Relaxed structures: MgCu2

In MgCu2, every Mg atom was replaced by Be or Au. Each began in the structure of MgCu2, and the atoms and the lattice relaxed within its symmetry.

BeCu2 (Fd-3m), unstable to distortion according to a learned potential, relaxed in PBE (GPAW):
{"group": "Fd-3m", "origin": 2, "cell": {"a": 6.66}, "sites": [["Be", "8a", 0.125, 0.125, 0.125], ["Cu", "16d", 0, 0, 0.5]]}

BeCu2 (Fd-3m), unstable to distortion according to a learned potential, relaxed in r2SCAN (VASP):
{"group": "Fd-3m", "origin": 2, "cell": {"a": 6.57}, "sites": [["Be", "8a", 0.125, 0.125, 0.125], ["Cu", "16d", 0, 0, 0.5]]}

AuCu2 (Fd-3m), relaxed in PBE (GPAW):
{"group": "Fd-3m", "origin": 2, "cell": {"a": 6.974}, "sites": [["Au", "8a", 0.125, 0.125, 0.125], ["Cu", "16d", 0, 0, 0.5]]}

AuCu2 (Fd-3m), held on the lattice of MgCu2, relaxed in PBEsol (VASP):
{"group": "Fd-3m", "origin": 2, "cell": {"a": 6.942}, "sites": [["Au", "8a", 0.125, 0.125, 0.125], ["Cu", "16d", 0, 0, 0.5]]}

AuCu2 (Fd-3m), held on the lattice of MgCu2, relaxed in PBE (GPAW):
{"group": "Fd-3m", "origin": 2, "cell": {"a": 7.058}, "sites": [["Au", "8a", 0.125, 0.125, 0.125], ["Cu", "16d", 0, 0, 0.5]]}
